Relaxed structures: Ir2CoNi

A uniaxial stress strained Ir2CoNi along [100]. Positive strain is tensile. Indices refer to the conventional cell of the ordered crystal (C2/m). The atoms and the rest of the lattice relaxed, so that the only stress is the imposed one.

Ir2CoNi (C2/m), spin-polarized, relaxed in PBEsol (our DFT code):
{"group": "C2/m", "cell": {"a": 8.427, "b": 2.635, "c": 4.568, "beta": 100.38}, "sites": [["Co", "2a", 0, 0, 0], ["Ir", "4i", 0.2476, 0.5, 0.2487], ["Ni", "2d", 0, 0.5, 0.5]]}

Ir2CoNi (C2/m), spin-polarized, relaxed in N12 (VASP):
{"group": "C2/m", "cell": {"a": 8.418, "b": 2.638, "c": 4.569, "beta": 100.42}, "sites": [["Co", "2a", 0, 0, 0], ["Ir", "4i", 0.2475, 0.5, 0.2487], ["Ni", "2d", 0, 0.5, 0.5]]}

Ir2CoNi (C2/m), spin-polarized, relaxed in HSE06 (our DFT code):
{"group": "C2/m", "cell": {"a": 8.549, "b": 2.681, "c": 4.652, "beta": 99.09}, "sites": [["Co", "2a", 0, 0, 0], ["Ir", "4i", 0.2481, 0, 0.7471], ["Ni", "2d", 0, 0.5, 0.5]]}

Ir2CoNi (C2/m), -0.75% uniaxial strain along [100], spin-polarized, relaxed in r2SCAN (our DFT code):
{"group": "C2/m", "cell": {"a": 8.459, "b": 2.65, "c": 4.62, "beta": 99.99}, "sites": [["Co", "2a", 0, 0, 0], ["Ir", "4i", 0.249, 0.5, 0.251], ["Ni", "2d", 0, 0.5, 0.5]]}

Ir2CoNi (C2/m), -0.75% uniaxial strain along [100], spin-polarized, relaxed in PBEsol (our DFT code):
{"group": "C2/m", "cell": {"a": 8.364, "b": 2.638, "c": 4.575, "beta": 100.23}, "sites": [["Co", "2a", 0, 0, 0], ["Ir", "4i", 0.2479, 0.5, 0.2488], ["Ni", "2d", 0, 0.5, 0.5]]}

Ir2CoNi (C2/m), -0.75% uniaxial strain along [100], spin-polarized, relaxed in N12 (VASP):
{"group": "C2/m", "cell": {"a": 8.354, "b": 2.641, "c": 4.577, "beta": 100.27}, "sites": [["Co", "2a", 0, 0, 0], ["Ir", "4i", 0.2478, 0.5, 0.2488], ["Ni", "2d", 0, 0.5, 0.5]]}

Ir2CoNi (C2/m), -0.75% uniaxial strain along [100], spin-polarized, relaxed in HSE06 (our DFT code):
{"group": "C2/m", "cell": {"a": 8.485, "b": 2.684, "c": 4.66, "beta": 98.95}, "sites": [["Co", "2a", 0, 0, 0], ["Ir", "4i", 0.2481, 0, 0.7471], ["Ni", "2d", 0, 0.5, 0.5]]}

Ir2CoNi (C2/m), +0.75% uniaxial strain along [100], spin-polarized, relaxed in r2SCAN (our DFT code):
{"group": "C2/m", "cell": {"a": 8.587, "b": 2.645, "c": 4.605, "beta": 100.38}, "sites": [["Co", "2a", 0, 0, 0], ["Ir", "4i", 0.2484, 0.5, 0.2504], ["Ni", "2d", 0, 0.5, 0.5]]}

Ir2CoNi (C2/m), +0.75% uniaxial strain along [100], spin-polarized, relaxed in PBEsol (our DFT code):
{"group": "C2/m", "cell": {"a": 8.49, "b": 2.633, "c": 4.561, "beta": 100.54}, "sites": [["Co", "2a", 0, 0, 0], ["Ir", "4i", 0.2472, 0.5, 0.2486], ["Ni", "2d", 0, 0.5, 0.5]]}

Ir2CoNi (C2/m), +0.75% uniaxial strain along [100], spin-polarized, relaxed in N12 (VASP):
{"group": "C2/m", "cell": {"a": 8.481, "b": 2.636, "c": 4.561, "beta": 100.58}, "sites": [["Co", "2a", 0, 0, 0], ["Ir", "4i", 0.2471, 0.5, 0.2486], ["Ni", "2d", 0, 0.5, 0.5]]}

Ir2CoNi (C2/m), +0.75% uniaxial strain along [100], spin-polarized, relaxed in HSE06 (our DFT code):
{"group": "C2/m", "cell": {"a": 8.614, "b": 2.68, "c": 4.645, "beta": 99.24}, "sites": [["Co", "2a", 0, 0, 0], ["Ir", "4i", 0.2481, 0, 0.7472], ["Ni", "2d", 0, 0.5, 0.5]]}

Ir2CoNi (C2/m), +1.5% uniaxial strain along [100], spin-polarized, relaxed in r2SCAN (our DFT code):
{"group": "C2/m", "cell": {"a": 8.651, "b": 2.643, "c": 4.598, "beta": 100.61}, "sites": [["Co", "2a", 0, 0, 0], ["Ir", "4i", 0.2481, 0.5, 0.2501], ["Ni", "2d", 0, 0.5, 0.5]]}

Ir2CoNi (C2/m), +1.5% uniaxial strain along [100], spin-polarized, relaxed in PBEsol (our DFT code):
{"group": "C2/m", "cell": {"a": 8.553, "b": 2.63, "c": 4.554, "beta": 100.72}, "sites": [["Co", "2a", 0, 0, 0], ["Ir", "4i", 0.2468, 0.5, 0.2484], ["Ni", "2d", 0, 0.5, 0.5]]}

Ir2CoNi (C2/m), +1.5% uniaxial strain along [100], spin-polarized, relaxed in N12 (VASP):
{"group": "C2/m", "cell": {"a": 8.544, "b": 2.633, "c": 4.554, "beta": 100.75}, "sites": [["Co", "2a", 0, 0, 0], ["Ir", "4i", 0.2466, 0.5, 0.2484], ["Ni", "2d", 0, 0.5, 0.5]]}

Ir2CoNi (C2/m), +1.5% uniaxial strain along [100], spin-polarized, relaxed in HSE06 (our DFT code):
{"group": "C2/m", "cell": {"a": 8.678, "b": 2.677, "c": 4.638, "beta": 99.43}, "sites": [["Co", "2a", 0, 0, 0], ["Ir", "4i", 0.2481, 0, 0.7472], ["Ni", "2d", 0, 0.5, 0.5]]}

Ir2CoNi (C2/m), +1.5% uniaxial strain along [100], other dimensions held, spin-polarized, relaxed in r2SCAN (our DFT code):
{"group": "C2/m", "cell": {"a": 8.651, "b": 2.648, "c": 4.614, "beta": 100.33}, "sites": [["Co", "2a", 0, 0, 0], ["Ir", "4i", 0.2483, 0.5, 0.2502], ["Ni", "2d", 0, 0.5, 0.5]]}

Ir2CoNi (C2/m), +1.5% uniaxial strain along [100], other dimensions held, spin-polarized, relaxed in PBEsol (our DFT code):
{"group": "C2/m", "cell": {"a": 8.553, "b": 2.635, "c": 4.57, "beta": 100.53}, "sites": [["Co", "2a", 0, 0, 0], ["Ir", "4i", 0.2469, 0.5, 0.2484], ["Ni", "2d", 0, 0.5, 0.5]]}

Ir2CoNi (C2/m), +1.5% uniaxial strain along [100], other dimensions held, spin-polarized, relaxed in N12 (VASP):
{"group": "C2/m", "cell": {"a": 8.544, "b": 2.638, "c": 4.571, "beta": 100.57}, "sites": [["Co", "2a", 0, 0, 0], ["Ir", "4i", 0.2467, 0.5, 0.2484], ["Ni", "2d", 0, 0.5, 0.5]]}

Ir2CoNi (C2/m), +1.5% uniaxial strain along [100], other dimensions held, spin-polarized, relaxed in HSE06 (our DFT code):
{"group": "C2/m", "cell": {"a": 8.678, "b": 2.681, "c": 4.654, "beta": 99.18}, "sites": [["Co", "2a", 0, 0, 0], ["Ir", "4i", 0.2479, 0, 0.7471], ["Ni", "2d", 0, 0.5, 0.5]]}
